Relaxed structures: TaSn2PtS8

In TaSn2PtS8, every Ta atom was replaced by V, Nb or W. Each began in the structure of TaSn2PtS8, and the atoms and the lattice relaxed within its symmetry.

NbSn2PtS8 (P2/m), unstable to distortion according to a learned potential, relaxed in r2SCAN+rVV10 (VASP):
{"group": "P2/m", "cell": {"a": 6.21, "b": 3.587, "c": 11.554, "beta": 90.06}, "sites": [["Nb", "1e", 0.5, 0.5, 0], ["Pt", "1a", 0, 0, 0], ["S", "2m", 0.3246, 0, 0.882], ["S", "2m", 0.3335, 0, 0.3703], ["S", "2n", 0.1613, 0.5, 0.1123], ["S", "2n", 0.1671, 0.5, 0.6285], ["Sn", "1c", 0, 0, 0.5], ["Sn", "1h", 0.5, 0.5, 0.5]]}

NbSn2PtS8 (P2/m), unstable to distortion according to a learned potential, relaxed in rev-vdW-DF2 (VASP):
{"group": "P2/m", "cell": {"a": 6.237, "b": 3.598, "c": 11.365, "beta": 90.08}, "sites": [["Nb", "1e", 0.5, 0.5, 0], ["Pt", "1a", 0, 0, 0], ["S", "2m", 0.3255, 0, 0.8797], ["S", "2m", 0.3334, 0, 0.366], ["S", "2n", 0.1624, 0.5, 0.1147], ["S", "2n", 0.1672, 0.5, 0.6325], ["Sn", "1c", 0, 0, 0.5], ["Sn", "1h", 0.5, 0.5, 0.5]]}

WSn2PtS8 (P2/m), unstable to distortion according to a learned potential, relaxed in rev-vdW-DF2 (VASP):
{"group": "P2/m", "cell": {"a": 6.302, "b": 3.556, "c": 11.15, "beta": 90.65}, "sites": [["Pt", "1a", 0, 0, 0], ["S", "2m", 0.3307, 0, 0.1169], ["S", "2m", 0.3351, 0, 0.6364], ["S", "2n", 0.1652, 0.5, 0.3646], ["S", "2n", 0.1724, 0.5, 0.8878], ["Sn", "1c", 0, 0, 0.5], ["Sn", "1h", 0.5, 0.5, 0.5], ["W", "1e", 0.5, 0.5, 0]]}
